Relaxed structures: HfZrTa2Te8

One point defect at a time was put into HfZrTa2Te8: Ta vacancy; Te interstitial. The perfect cell has 36 atoms. Its lattice was held, and the atoms relaxed.

HfZrTa2Te8 (P-3m1), relaxed in r2SCAN+D3(BJ):
{"group": "P-3m1", "cell": {"a": 3.827, "c": 27.222}, "sites": [["Hf", "1b", 0, 0, 0.5], ["Ta", "2c", 0, 0, 0.2497], ["Te", "2d", "1/3", "2/3", 0.1858], ["Te", "2d", "1/3", "2/3", 0.4337], ["Te", "2d", "1/3", "2/3", 0.6864], ["Te", "2d", "1/3", "2/3", 0.9324], ["Zr", "1a", 0, 0, 0]]}

HfZrTa2Te8 (P-3m1), relaxed in rVV10:
{"group": "P-3m1", "cell": {"a": 3.87, "c": 27.402}, "sites": [["Hf", "1b", 0, 0, 0.5], ["Ta", "2c", 0, 0, 0.2499], ["Te", "2d", "1/3", "2/3", 0.0684], ["Te", "2d", "1/3", "2/3", 0.3148], ["Te", "2d", "1/3", "2/3", 0.5672], ["Te", "2d", "1/3", "2/3", 0.8148], ["Zr", "1a", 0, 0, 0]]}

HfZrTa2Te8 (P-3m1), relaxed in r2SCAN+rVV10:
{"group": "P-3m1", "cell": {"a": 3.83, "c": 27.284}, "sites": [["Hf", "1b", 0, 0, 0.5], ["Ta", "2c", 0, 0, 0.2498], ["Te", "2d", "1/3", "2/3", 0.0675], ["Te", "2d", "1/3", "2/3", 0.3136], ["Te", "2d", "1/3", "2/3", 0.5662], ["Te", "2d", "1/3", "2/3", 0.814], ["Zr", "1a", 0, 0, 0]]}

A neutral Ta vacancy in HfZrTa2Te8 (P-3m1), 36-atom cell, relaxed in r2SCAN+D3(BJ):
{"group": "P31m", "cell": {"a": 6.629, "c": 27.222}, "sites": [["Hf", "1a", 0, 0, 0.5048], ["Hf", "2b", "1/3", "2/3", 0.5046], ["Ta", "1a", 0, 0, 0.2494], ["Ta", "2b", "1/3", "2/3", 0.2494], ["Ta", "2b", "1/3", "2/3", 0.7504], ["Te", "3c", 0, 0.3283, 0.6905], ["Te", "3c", 0, 0.3331, 0.438], ["Te", "3c", 0, 0.3333, 0.1854], ["Te", "3c", 0, 0.3343, 0.9276], ["Te", "3c", 0, 0.6659, 0.5712], ["Te", "3c", 0, 0.6667, 0.3135], ["Te", "3c", 0, 0.6669, 0.0633], ["Te", "3c", 0, 0.6706, 0.8107], ["Zr", "1a", 0, 0, 0.9953], ["Zr", "2b", "1/3", "2/3", 0.9954]]}

A neutral Ta vacancy in HfZrTa2Te8 (P-3m1), 36-atom cell, relaxed in rVV10:
{"group": "P31m", "cell": {"a": 6.703, "c": 27.402}, "sites": [["Hf", "1a", 0, 0, 0.5043], ["Hf", "2b", "1/3", "2/3", 0.5041], ["Ta", "1a", 0, 0, 0.2497], ["Ta", "2b", "1/3", "2/3", 0.2497], ["Ta", "2b", "1/3", "2/3", 0.7501], ["Te", "3c", 0, 0.326, 0.6896], ["Te", "3c", 0, 0.333, 0.4367], ["Te", "3c", 0, 0.3334, 0.1848], ["Te", "3c", 0, 0.3344, 0.9272], ["Te", "3c", 0, 0.6657, 0.5716], ["Te", "3c", 0, 0.6666, 0.3147], ["Te", "3c", 0, 0.6669, 0.0645], ["Te", "3c", 0, 0.6724, 0.8111], ["Zr", "1a", 0, 0, 0.9957], ["Zr", "2b", "1/3", "2/3", 0.9959]]}

A neutral Ta vacancy in HfZrTa2Te8 (P-3m1), 36-atom cell, relaxed in r2SCAN+rVV10:
{"group": "P31m", "cell": {"a": 6.634, "c": 27.284}, "sites": [["Hf", "1a", 0, 0, 0.505], ["Hf", "2b", "1/3", "2/3", 0.5049], ["Ta", "1a", 0, 0, 0.2496], ["Ta", "2b", "1/3", "2/3", 0.2496], ["Ta", "2b", "1/3", "2/3", 0.7503], ["Te", "3c", 0, 0.3283, 0.6905], ["Te", "3c", 0, 0.3331, 0.4384], ["Te", "3c", 0, 0.3333, 0.1857], ["Te", "3c", 0, 0.3343, 0.9274], ["Te", "3c", 0, 0.6659, 0.5713], ["Te", "3c", 0, 0.6667, 0.3136], ["Te", "3c", 0, 0.6669, 0.063], ["Te", "3c", 0, 0.6707, 0.8104], ["Zr", "1a", 0, 0, 0.995], ["Zr", "2b", "1/3", "2/3", 0.9952]]}

A neutral Te interstitial in HfZrTa2Te8 (P-3m1), 36-atom cell, relaxed in r2SCAN+D3(BJ):
37
Lattice="0 6.6287 0 -5.7406 -3.3143 0 0 0 27.2217" pbc="T T T"
Te -5.709 1.225 1.737
Te -3.797 -2.068 1.759
Te -1.877 1.245 1.779
Te -1.685 -0.919 4.704
Te -3.895 2.539 4.669
Te -5.514 -0.763 4.998
Ta -3.177 0.469 6.403
Ta -2.074 3.279 6.427
Ta -0.285 0.472 6.752
Te -5.604 1.145 7.665
Te -3.635 -1.758 8.116
Te -2.141 1.663 8.604
Te -0.132 6.243 9.662
Te -3.929 1.829 12.307
Te -0.115 1.856 12.285
Te -2.056 5.142 12.307
Hf -3.94 -0.364 14.107
Hf -2.034 2.952 14.103
Hf -0.117 6.259 14.091
Te -2.017 0.739 15.882
Te -3.952 4.063 15.896
Te -0.121 4.052 15.883
Te -3.877 1.931 18.724
Te -0.125 2.085 19.028
Te -1.875 5.4 19.025
Ta -3.865 -0.122 20.632
Ta -5.353 3.203 20.637
Ta -2.383 3.198 20.629
Te -1.872 0.999 22.235
Te -0.119 4.31 22.233
Te -3.86 -2.161 22.542
Te -5.72 -0.98 25.336
Te -1.878 -0.978 25.331
Te -3.8 2.32 25.321
Zr -5.708 -3.189 27.158
Zr -3.792 0.125 27.153
Zr -1.889 3.443 27.152

A neutral Te interstitial in HfZrTa2Te8 (P-3m1), 36-atom cell, relaxed in rVV10:
37
Lattice="0 6.7027 0 -5.8047 -3.3514 0 0 0 27.4024" pbc="T T T"
Te -3.844 -2.098 1.791
Te -5.776 1.226 1.762
Te -1.899 1.251 1.814
Te -1.724 -0.946 4.724
Te -3.957 2.551 4.688
Te -5.596 -0.785 4.999
Ta -3.228 0.451 6.458
Ta -2.118 3.283 6.482
Ta -0.317 0.495 6.809
Te -5.693 1.154 7.729
Te -3.685 -1.785 8.208
Te -2.205 1.677 8.71
Te -0.124 6.324 9.772
Te -0.097 1.902 12.336
Te -3.947 1.86 12.361
Te -2.069 5.209 12.361
Hf -3.964 -0.352 14.195
Hf -2.039 3 14.191
Hf -0.099 6.346 14.171
Te -2.018 0.761 15.999
Te -3.981 4.127 16.015
Te -0.107 4.114 15.998
Te -3.914 1.953 18.819
Te -0.122 2.108 19.123
Te -1.888 5.459 19.124
Ta -3.902 -0.121 20.761
Ta -5.409 3.244 20.764
Ta -2.402 3.236 20.76
Te -1.887 1.018 22.397
Te -0.114 4.366 22.393
Te -3.897 -2.181 22.706
Te -5.789 -0.999 25.492
Te -1.899 -0.998 25.486
Te -3.846 2.333 25.472
Zr -5.774 -3.234 27.34
Zr -3.836 0.118 27.336
Zr -1.916 3.472 27.334

A neutral Te interstitial in HfZrTa2Te8 (P-3m1), 36-atom cell, relaxed in r2SCAN+rVV10:
37
Lattice="0 6.6341 0 -5.7453 -3.317 0 0 0 27.2841" pbc="T T T"
Te -5.711 1.227 1.738
Te -3.798 -2.068 1.759
Te -1.877 1.247 1.78
Te -1.683 -0.916 4.719
Te -3.893 2.543 4.681
Te -5.515 -0.762 5.012
Ta -3.175 0.474 6.419
Ta -2.071 3.282 6.442
Ta -0.283 0.477 6.769
Te -5.606 1.151 7.676
Te -3.638 -1.757 8.129
Te -2.139 1.667 8.622
Te -0.132 6.244 9.684
Te -3.936 1.828 12.343
Te -0.119 1.855 12.321
Te -2.06 5.144 12.344
Hf -3.946 -0.367 14.143
Hf -2.039 2.952 14.139
Hf -0.121 6.262 14.127
Te -2.022 0.737 15.919
Te -3.959 4.064 15.933
Te -0.124 4.053 15.92
Te -3.882 1.93 18.767
Te -0.127 2.084 19.072
Te -1.878 5.402 19.07
Ta -3.871 -0.123 20.677
Ta -5.358 3.204 20.682
Ta -2.388 3.199 20.674
Te -1.875 0.999 22.279
Te -0.121 4.312 22.279
Te -3.864 -2.164 22.589
Te -5.723 -0.979 25.394
Te -1.878 -0.977 25.389
Te -3.801 2.323 25.379
Zr -5.71 -3.191 27.219
Zr -3.793 0.126 27.214
Zr -1.889 3.447 27.213
